Relaxed structures: Hf2Nb2Mo2C5

The amount of W in Hf2Nb2Mo2C5 was varied, by putting it in place of one Mo atom (site 2 of 2) in cells of 33 and 22 atoms. In each cell the atoms and the lattice relaxed.

Hf2Nb2Mo2C5 (Cm), relaxed in r2SCAN+rVV10 (VASP):
{"group": "Cm", "cell": {"a": 5.542, "b": 9.378, "c": 5.536, "beta": 110.47}, "sites": [["C", "2a", 0.0013, 0.5, 0.5039], ["C", "4b", 0.0028, 0.3383, 0.9995], ["C", "4b", 0.4998, 0.3344, 0.5005], ["Hf", "4b", 0.2519, 0.1718, 0.2464], ["Mo", "2a", 0.2333, 0.5, 0.2805], ["Mo", "2a", 0.2782, 0, 0.7329], ["Nb", "4b", 0.2391, 0.3229, 0.7451]]}

W substituting for Mo (site 2 of 2) in Hf2Nb2Mo2C5 (Cm), 16.7% W, relaxed in PBEsol (Quantum ESPRESSO):
33
Lattice="-0.8671 -4.66 -5.1454 -0.8671 4.66 -5.1454 7.393 0 -5.2036" pbc="T T T"
Mo 3.659 0 -14.056
C 4.706 -1.54 -12.9
C 1.974 0 -12.863
C 4.706 1.54 -12.9
Nb 5.572 -3.008 -11.658
Mo 0.294 0 -11.681
Mo 5.812 0 -11.72
Nb 5.572 3.008 -11.658
C 1.04 -1.501 -10.313
C 1.04 1.501 -10.313
Hf 4.692 -1.596 -9.066
Hf 4.692 1.596 -9.066
Hf 1.938 -3.067 -9.045
Hf 1.938 3.067 -9.045
W 1.779 0 -8.884
C 2.816 -1.536 -7.74
C 0.103 0 -7.704
C 5.596 0 -7.735
C 2.816 1.536 -7.74
Nb 3.688 -3.009 -6.496
Nb 0.934 -1.66 -6.467
Mo 3.919 0 -6.549
Nb 0.934 1.66 -6.467
Nb 3.688 3.009 -6.496
C -0.85 -1.511 -5.158
C 4.658 -1.511 -5.198
C -0.85 1.511 -5.158
C 4.658 1.511 -5.198
Hf 0.048 -3.061 -3.878
Hf 0.048 3.061 -3.878
Mo -0.111 0 -3.72
C 0.934 -1.54 -2.57
C 0.934 1.54 -2.57

W substituting for Mo (site 2 of 2) in Hf2Nb2Mo2C5 (Cm), 25% W, relaxed in PBEsol (Quantum ESPRESSO):
22
Lattice="5.5041 0 -0.0395 -0.866 -4.6596 -5.144 -0.866 4.6596 -5.144" pbc="T T T"
W 1.786 0 -8.881
C 2.816 -1.538 -7.738
C 0.106 0 -7.7
C 2.816 1.538 -7.738
Nb 3.685 -3.009 -6.494
Nb 0.936 -1.659 -6.466
Mo 3.921 0 -6.549
Nb 0.936 1.659 -6.466
Nb 3.685 3.009 -6.494
C 1.906 -3.161 -5.167
C -0.848 -1.509 -5.156
C -0.848 1.509 -5.156
C 1.906 3.161 -5.167
Hf 0.049 -3.062 -3.88
Hf 2.803 -1.591 -3.901
Hf 2.803 1.591 -3.901
Hf 0.049 3.062 -3.88
Mo -0.108 0 -3.719
C 0.932 -1.542 -2.571
C 3.704 0 -2.573
C 0.932 1.542 -2.571
Mo 2.02 0 -1.395

W substituting for Mo (site 2 of 2) in Hf2Nb2Mo2C5 (Cm), 25% W, relaxed in r2SCAN+rVV10 (VASP):
22
Lattice="5.5419 0 -0.0405 -0.8712 -4.6869 -5.174 -0.8712 4.6869 -5.174" pbc="T T T"
W 1.789 0 -8.929
C 2.842 -1.545 -7.794
C 0.097 0 -7.756
C 2.842 1.545 -7.794
Mo 3.959 0 -6.586
Nb 3.711 -3.03 -6.531
Nb 0.943 -1.666 -6.502
Nb 0.943 1.666 -6.502
Nb 3.711 3.03 -6.531
C 1.918 -3.179 -5.187
C -0.856 -1.518 -5.176
C -0.856 1.518 -5.176
C 1.918 3.179 -5.187
Hf 0.051 -3.077 -3.905
Hf 2.824 -1.605 -3.925
Hf 2.824 1.605 -3.925
Hf 0.051 3.077 -3.905
Mo -0.115 0 -3.736
C 0.944 -1.55 -2.595
C 3.719 0 -2.599
C 0.944 1.55 -2.595
Mo 2.046 0 -1.396
